Crystal record: IrRhCo8 (P2/m)

IrRhCo8 was built from IrCo4 (C2/m; itself made from Co by substitution) by making a 1 + 1 superlattice of Ir and Rh (100) planes ({211} on the underlying cubic axes).

PBEsol: plane-wave DFT (VASP), gave the structure
PET-OMat-S: machine-learned potential, relaxed for itself
r2SCAN: meta-GGA DFT (VASP), at the PBEsol geometry

Computing times, on virtual CPUs of a shared Intel Xeon server
Method | k-points | One run
PBEsol (VASP) | 12×5×4 | not given
r2SCAN (VASP) | 12×5×4 | not given
mBEEF (VASP) | 12×5×4 | not given
PET-OMat-S | n/a | under 1 s on 1 CPU
PBEsol+DMFT (w2dynamics) | 14×6×6 | 14 min on 16 CPUs
One run is the wall time to compute the 10-atom cell from scratch, at fixed geometry with those k-points, plus any analysis of its bands, orbitals and charges, which differs between methods. DMFT's k-points and times are for primitive cells, which can have fewer atoms, and one run covers its bands and all the iterations of its loop.

Bulk IrRhCo8 (1 + 1 superlattice) was computed with parallel spins. At its relaxed geometry under PBEsol, one antiparallel start ends about 110 meV per magnetic atom higher, and no other order was tried.

The crystal is monoclinic (P2/m). Its primitive cell in extended XYZ format, in Å:
10
Lattice="0 -2.5417 0 -6.1371 0 0.0187 1.8978 0 -7.1802" pbc="T T T"
Co -3.252 -1.271 -6.428
Co -1.129 0 -2.838
Co -3.11 0 -4.323
Co -0.987 -1.271 -0.733
Co -1.162 -1.271 -4.978
Co -5.169 0 -1.376
Co 0.93 0 -5.785
Co -3.077 -1.271 -2.183
Rh -3.069 0 0.009
Ir 0.949 -1.271 -3.59

Property | Method and value
Formation energy (eV/atom) | PBEsol gives 0.060, PET-OMat-S gives 0.043
Spin moment per atom (μB) | PBEsol gives 1.35, r2SCAN gives 1.65
Volume per atom (Å³) | PBEsol gives 11.19, PET-OMat-S gives 11.69
Bulk modulus (GPa) | PET-OMat-S gives 164

It has no band gap in PBEsol, and the states at the Fermi level are mainly Co d. Dynamical mean-field theory (PBEsol+DMFT in w2dynamics; U = 7.3 eV and J = 0.88 eV on Co d; U = 4.5 eV and J = 0.67 eV on Rh d) describes the paramagnet at 600 K. Such results depend on U and J. The paramagnet is a Fermi liquid. It has a mass enhancement of 2.0 and unscreened d moments of up to 0.7 μB.

At 0 K, PET-OMat-S finds no imaginary vibration in a supercell of 80 atoms. In PBEsol it is unstable against its elements.